Relaxed structures: Sb

Biaxial strain was applied to pure Sb in the (10-10) plane. Positive strain is tensile. The atoms and the rest of the lattice relaxed, so that the only stress is the imposed one.

Sb (R-3m), -2.25% biaxial strain in the (10-10) plane, relaxed in PBEsol (VASP):
{"group": "C2/m", "cell": {"a": 7.582, "b": 4.229, "c": 4.458, "beta": 125.57}, "sites": [["Sb", "4i", 0.2395, 0, 0.7658]]}
